Relaxed structures: LuVO4

In LuVO4, a fraction x of the Lu atoms was replaced by Sc. Every composition used one cell of 12 atoms with 2 of these sites, and the atoms and the lattice relaxed.

LuVO4 (I41/a), relaxed in WC (SIESTA):
{"group": "I4_1/a", "origin": 2, "cell": {"a": 4.959, "c": 10.929}, "sites": [["Lu", "4a", 0, 0.25, 0.125], ["O", "16f", 0.1519, 0.4929, 0.2928], ["V", "4b", 0, 0.25, 0.625]]}

LuScV2O8 (I-4), relaxed in HSE06 (our DFT code):
{"group": "I-4", "cell": {"a": 4.905, "c": 10.852}, "sites": [["Lu", "2a", 0, 0, 0], ["O", "8g", 0.1477, 0.7427, 0.5828], ["O", "8g", 0.1585, 0.2419, 0.1715], ["Sc", "2d", 0, 0.5, 0.75], ["V", "2b", 0, 0, 0.5], ["V", "2c", 0, 0.5, 0.25]]}

LuScV2O8 (I-4), relaxed in r2SCAN+D3(BJ)-ATM (our DFT code):
{"group": "I-4", "cell": {"a": 4.903, "c": 10.774}, "sites": [["Lu", "2a", 0, 0, 0], ["O", "8g", 0.1512, 0.7419, 0.5839], ["O", "8g", 0.161, 0.2411, 0.1701], ["Sc", "2d", 0, 0.5, 0.75], ["V", "2b", 0, 0, 0.5], ["V", "2c", 0, 0.5, 0.25]]}

LuScV2O8 (I-4), relaxed in WC (SIESTA):
{"group": "I-4", "cell": {"a": 4.903, "c": 10.732}, "sites": [["Lu", "2a", 0, 0, 0], ["O", "8g", 0.1522, 0.7407, 0.5849], ["O", "8g", 0.1624, 0.2399, 0.1694], ["Sc", "2d", 0, 0.5, 0.75], ["V", "2b", 0, 0, 0.5], ["V", "2c", 0, 0.5, 0.25]]}
